Relaxed structures: ScAsSe

Films of ScAsSe with (001) faces were cut to different thicknesses. Each has the bulk's composition, and bare surfaces. Indices refer to the conventional cell of the ordered crystal (Pnma). The in-plane lattice was held at the bulk's, and all atoms relaxed.

ScAsSe (Pnma), relaxed in r2SCAN+D3(BJ)-ATM:
{"group": "Pnma", "cell": {"a": 6.913, "b": 3.703, "c": 9.141}, "sites": [["As", "4c", 0.1072, 0.25, 0.5411], ["Sc", "4c", 0.2225, 0.25, 0.8366], ["Se", "4c", 0.0768, 0.25, 0.1533]]}

The (001) surface of ScAsSe (Pnma), 4.5 Å film, relaxed in HSE06:
6
Lattice="6.9292 0 0 0 3.702 0 0 0 15.9337" pbc="T T F"
Se 6.837 2.776 6.204
As 3.906 0.925 7.2
Sc 1.265 0.925 7.342
Sc 5.664 2.776 8.591
As 3.023 2.776 8.734
Se 0.092 0.925 9.73

The (001) surface of ScAsSe (Pnma), 4.5 Å film, relaxed in PBEsol:
6
Lattice="6.8544 0 0 0 3.6852 0 0 0 15.9337" pbc="T T F"
Se 6.693 2.764 6.224
As 3.907 0.921 7.215
Sc 1.252 0.921 7.303
Sc 5.603 2.764 8.63
As 2.947 2.764 8.719
Se 0.162 0.921 9.71

The (001) surface of ScAsSe (Pnma), 4.5 Å film, relaxed in r2SCAN:
6
Lattice="6.9418 0 0 0 3.7183 0 0 0 15.9337" pbc="T T F"
Se 6.863 2.789 6.206
As 3.91 0.93 7.2
Sc 1.269 0.93 7.349
Sc 5.673 2.789 8.585
As 3.032 2.789 8.734
Se 0.078 0.93 9.728

The (001) surface of ScAsSe (Pnma), 4.5 Å film, relaxed in r2SCAN+D3(BJ)-ATM:
6
Lattice="6.912 0 0 0 3.7035 0 0 0 15.9337" pbc="T T F"
Se 6.819 2.778 6.204
As 3.901 0.926 7.202
Sc 1.263 0.926 7.341
Sc 5.649 2.778 8.592
As 3.011 2.778 8.732
Se 0.092 0.926 9.73

The (001) surface of ScAsSe (Pnma), 9.0 Å film, relaxed in HSE06:
12
Lattice="6.9292 0 0 0 3.702 0 0 0 20.4572" pbc="T T F"
Se 6.568 2.776 6.282
Sc 1.241 0.925 6.998
As 4.174 0.925 7.23
As 2.881 2.776 8.324
Sc 5.432 2.776 9.279
Se 0.491 0.925 9.517
Se 3.956 0.925 10.94
Sc 1.967 2.776 11.178
As 6.346 2.776 12.134
As 0.71 0.925 13.227
Sc 4.706 0.925 13.459
Se 3.103 2.776 14.175

The (001) surface of ScAsSe (Pnma), 9.0 Å film, relaxed in PBEsol:
12
Lattice="6.8544 0 0 0 3.6852 0 0 0 20.4572" pbc="T T F"
Se 6.433 2.764 6.397
Sc 1.232 0.921 7.05
As 4.155 0.921 7.272
As 2.825 2.764 8.358
Sc 5.399 2.764 9.28
Se 0.519 0.921 9.554
Se 3.947 0.921 10.903
Sc 1.972 2.764 11.178
As 6.252 2.764 12.1
As 0.727 0.921 13.185
Sc 4.659 0.921 13.407
Se 3.006 2.764 14.061

The (001) surface of ScAsSe (Pnma), 9.0 Å film, relaxed in r2SCAN:
12
Lattice="6.9418 0 0 0 3.7183 0 0 0 20.4572" pbc="T T F"
Se 6.605 2.789 6.246
Sc 1.242 0.93 6.991
As 4.181 0.93 7.205
As 2.899 2.789 8.297
Sc 5.427 2.789 9.289
Se 0.472 0.93 9.511
Se 3.943 0.93 10.946
Sc 1.956 2.789 11.168
As 6.369 2.789 12.16
As 0.71 0.93 13.252
Sc 4.713 0.93 13.466
Se 3.134 2.789 14.211

The (001) surface of ScAsSe (Pnma), 9.0 Å film, relaxed in r2SCAN+D3(BJ)-ATM:
12
Lattice="6.912 0 0 0 3.7035 0 0 0 20.4572" pbc="T T F"
Se 6.562 2.778 6.269
Sc 1.241 0.926 7.001
As 4.166 0.926 7.225
As 2.879 2.778 8.314
Sc 5.41 2.778 9.293
Se 0.478 0.926 9.517
Se 3.934 0.926 10.94
Sc 1.954 2.778 11.164
As 6.335 2.778 12.144
As 0.71 0.926 13.232
Sc 4.697 0.926 13.456
Se 3.106 2.778 14.188

The (001) surface of ScAsSe (Pnma), 13.6 Å film, relaxed in HSE06:
18
Lattice="6.9292 0 0 0 3.702 0 0 0 24.9806" pbc="T T F"
Se 6.638 2.776 6.14
Sc 1.276 0.925 6.903
As 4.228 0.925 7.23
As 2.904 2.776 8.284
Sc 5.395 2.776 9.347
Se 0.491 0.925 9.425
Sc 1.97 2.776 11.026
Se 4.002 0.925 11.065
As 6.185 2.776 12.1
As 0.744 0.925 12.881
Se 2.927 2.776 13.916
Sc 4.959 0.925 13.955
Sc 1.534 0.925 15.634
Se 6.439 2.776 15.555
As 4.025 0.925 16.697
As 2.702 2.776 17.75
Sc 5.654 2.776 18.077
Se 0.291 0.925 18.84

The (001) surface of ScAsSe (Pnma), 13.6 Å film, relaxed in PBEsol:
18
Lattice="6.8544 0 0 0 3.6852 0 0 0 24.9806" pbc="T T F"
Se 6.447 2.764 6.349
Sc 1.246 0.921 6.997
As 4.178 0.921 7.292
As 2.827 2.764 8.345
Sc 5.351 2.764 9.343
Se 0.496 0.921 9.492
Se 3.971 0.921 11.067
Sc 1.944 2.764 11.067
As 6.099 2.764 12.086
As 0.756 0.921 12.894
Sc 4.91 0.921 13.913
Se 2.884 2.764 13.913
Se 6.358 2.764 15.489
Sc 1.504 0.921 15.638
As 4.028 0.921 16.636
As 2.677 2.764 17.688
Sc 5.609 2.764 17.983
Se 0.407 0.921 18.632

The (001) surface of ScAsSe (Pnma), 13.6 Å film, relaxed in r2SCAN:
18
Lattice="6.9418 0 0 0 3.7183 0 0 0 24.9806" pbc="T T F"
Se 6.698 2.789 6.058
Sc 1.287 0.93 6.867
As 4.238 0.93 7.194
As 2.925 2.789 8.246
Sc 5.394 2.789 9.345
Se 0.477 0.93 9.395
Se 3.994 0.93 11.047
Sc 1.96 2.789 11
As 6.197 2.789 12.104
As 0.745 0.93 12.877
Se 2.947 2.789 13.934
Sc 4.982 0.93 13.98
Sc 1.548 0.93 15.636
Se 6.465 2.789 15.586
As 4.017 0.93 16.734
As 2.704 2.789 17.787
Sc 5.655 2.789 18.114
Se 0.244 0.93 18.923

The (001) surface of ScAsSe (Pnma), 13.6 Å film, relaxed in r2SCAN+D3(BJ)-ATM:
18
Lattice="6.912 0 0 0 3.7035 0 0 0 24.9806" pbc="T T F"
Se 6.638 2.778 6.122
Sc 1.281 0.926 6.903
As 4.219 0.926 7.227
As 2.904 2.778 8.279
Se 0.481 0.926 9.422
Sc 5.38 2.778 9.355
Sc 1.956 2.778 11.02
Se 3.984 0.926 11.059
As 6.168 2.778 12.102
As 0.744 0.926 12.878
Se 2.928 2.778 13.922
Sc 4.956 0.926 13.961
Sc 1.532 0.926 15.626
Se 6.431 2.778 15.559
As 4.008 0.926 16.701
As 2.693 2.778 17.754
Sc 5.631 2.778 18.077
Se 0.274 0.926 18.858

The (001) surface of ScAsSe (Pnma), 18.1 Å film, relaxed in HSE06:
24
Lattice="6.9292 0 0 0 3.702 0 0 0 29.504" pbc="T T F"
Se 6.622 2.776 6.115
Sc 1.259 0.925 6.88
As 4.212 0.925 7.2
As 2.89 2.776 8.255
Sc 5.378 2.776 9.32
Se 0.475 0.925 9.402
Se 3.992 0.925 11.032
Sc 1.96 2.776 10.997
As 6.163 2.776 12.082
As 0.721 0.925 12.847
Se 2.917 2.776 13.855
Sc 4.988 0.925 13.962
Sc 1.524 0.925 15.542
Se 6.382 2.776 15.649
As 4.185 0.925 16.657
As 2.698 2.776 17.422
Se 0.527 0.925 18.472
Sc 5.424 2.776 18.507
Se 3.939 0.925 20.102
Sc 1.913 2.776 20.184
As 6.354 2.776 21.249
As 0.747 0.925 22.304
Sc 4.723 0.925 22.624
Se 3.157 2.776 23.389

The (001) surface of ScAsSe (Pnma), 18.1 Å film, relaxed in PBEsol:
24
Lattice="6.8544 0 0 0 3.6852 0 0 0 29.504" pbc="T T F"
Se 6.444 2.764 6.347
Sc 1.241 0.921 6.997
As 4.175 0.921 7.288
As 2.825 2.764 8.34
Sc 5.344 2.764 9.345
Se 0.491 0.921 9.492
Se 3.974 0.921 11.062
Sc 1.943 2.764 11.059
As 6.089 2.764 12.097
As 0.745 0.921 12.881
Se 2.895 2.764 13.864
Sc 4.959 0.921 13.953
Sc 1.532 0.921 15.551
Se 6.322 2.764 15.64
As 4.172 0.921 16.623
As 2.662 2.764 17.406
Se 0.546 0.921 18.442
Sc 5.37 2.764 18.445
Se 3.918 0.921 20.012
Sc 1.917 2.764 20.159
As 6.253 2.764 21.164
As 0.748 0.921 22.216
Sc 4.668 0.921 22.507
Se 3.017 2.764 23.157

The (001) surface of ScAsSe (Pnma), 18.1 Å film, relaxed in r2SCAN:
24
Lattice="6.9418 0 0 0 3.7183 0 0 0 29.504" pbc="T T F"
Se 6.676 2.789 6.022
Sc 1.266 0.93 6.83
As 4.217 0.93 7.148
As 2.907 2.789 8.203
Sc 5.374 2.789 9.301
Se 0.458 0.93 9.358
Se 3.98 0.93 10.996
Sc 1.946 2.789 10.96
As 6.173 2.789 12.071
As 0.719 0.93 12.832
Se 2.93 2.789 13.856
Sc 5.004 0.93 13.964
Sc 1.533 0.93 15.54
Se 6.401 2.789 15.648
As 4.19 0.93 16.672
As 2.703 2.789 17.433
Se 0.509 0.93 18.508
Sc 5.417 2.789 18.544
Se 3.929 0.93 20.146
Sc 1.904 2.789 20.203
As 6.378 2.789 21.301
As 0.746 0.93 22.356
Sc 4.737 0.93 22.674
Se 3.205 2.789 23.482

The (001) surface of ScAsSe (Pnma), 18.1 Å film, relaxed in r2SCAN+D3(BJ)-ATM:
24
Lattice="6.912 0 0 0 3.7035 0 0 0 29.504" pbc="T T F"
Se 6.62 2.778 6.1
Sc 1.263 0.926 6.882
As 4.201 0.926 7.199
As 2.888 2.778 8.253
Sc 5.361 2.778 9.33
Se 0.464 0.926 9.401
Se 3.972 0.926 11.027
Sc 1.943 2.778 10.995
As 6.146 2.778 12.087
As 0.719 0.926 12.849
Se 2.915 2.778 13.859
Sc 4.98 0.926 13.962
Sc 1.524 0.926 15.542
Se 6.371 2.778 15.645
As 4.175 0.926 16.655
As 2.69 2.778 17.417
Se 0.516 0.926 18.477
Sc 5.399 2.778 18.509
Se 3.92 0.926 20.103
Sc 1.905 2.778 20.174
As 6.344 2.778 21.251
As 0.745 0.926 22.305
Sc 4.719 0.926 22.622
Se 3.164 2.778 23.404
